Relaxed structures: Zr4WC5

One point defect at a time was put into Zr4WC5: C vacancy (site 3 of 3); Zr interstitial. The perfect cell has 30 atoms. Its lattice was held, and the atoms relaxed.

A neutral C vacancy (site 3 of 3) in Zr4WC5 (R-3m), 30-atom cell, relaxed in PBE:
29
Lattice="-4.9113 -2.8355 0 4.9113 -2.8355 0 1.6371 0.9452 13.387" pbc="T T T"
C -1.636 -2.835 0.001
Zr -3.27 -1.894 1.35
Zr 3.273 -1.885 1.35
Zr -0.002 -1.891 1.35
C 1.633 -0.947 2.748
C 0.004 -3.783 2.75
C 3.274 -3.776 2.75
Zr 1.637 -2.836 4.017
Zr 4.911 -2.835 4.017
Zr -1.637 -2.835 4.172
C -3.253 -1.903 5.514
C -0.021 -1.902 5.514
C 3.274 -1.866 5.514
W 0.235 -3.918 6.654
W 3.273 -3.509 6.654
W 1.401 -1.082 6.654
C 1.636 -2.836 7.92
C 0 0 7.92
Zr 1.57 -4.687 9.345
Zr 3.275 -1.968 9.345
Zr 0.068 -1.851 9.347
C 0.009 -3.786 10.616
C 3.274 -3.77 10.616
C 1.628 -0.95 10.616
Zr -1.639 -2.837 12.009
Zr 1.639 -2.837 12.058
Zr 4.911 -2.833 12.058
C 1.637 -4.725 13.38
C 3.274 -1.891 13.38

A neutral Zr interstitial in Zr4WC5 (R-3m), 30-atom cell, relaxed in PBE:
31
Lattice="-4.9113 -2.8355 0 4.9113 -2.8355 0 1.6371 0.9452 13.387" pbc="T T T"
C 1.646 -2.84 0.006
Zr 1.647 -4.71 1.284
Zr -0.008 -1.906 1.28
Zr 3.268 -1.888 1.286
C 3.22 -3.797 2.642
C -0.013 -3.726 2.643
C 1.642 -0.948 2.614
Zr 4.885 -2.822 3.677
Zr -1.708 -2.852 3.983
Zr 1.615 -2.765 3.985
C 1.485 -4.531 5.288
C 3.665 -2.119 5.348
C -0.244 -1.855 5.288
W 0.495 -0.284 6.301
W 0.223 -3.283 6.742
W -1.955 -1.387 6.738
Zr 2.58 -1.49 6.986
C 4.647 -2.681 8.028
C 1.706 -3.04 8.156
C -1.424 -2.793 8.155
Zr -3.213 -1.973 9.429
Zr 0.1 -1.903 9.435
Zr 3.336 -1.926 9.623
C 0.061 -3.78 10.749
C -1.606 -1 10.747
C 1.669 -0.963 10.758
Zr 1.66 -2.866 12.089
Zr -1.603 -2.841 12.091
Zr 0.028 -0.014 12.083
C 0.012 -1.897 13.385
C 1.65 0.936 13.373
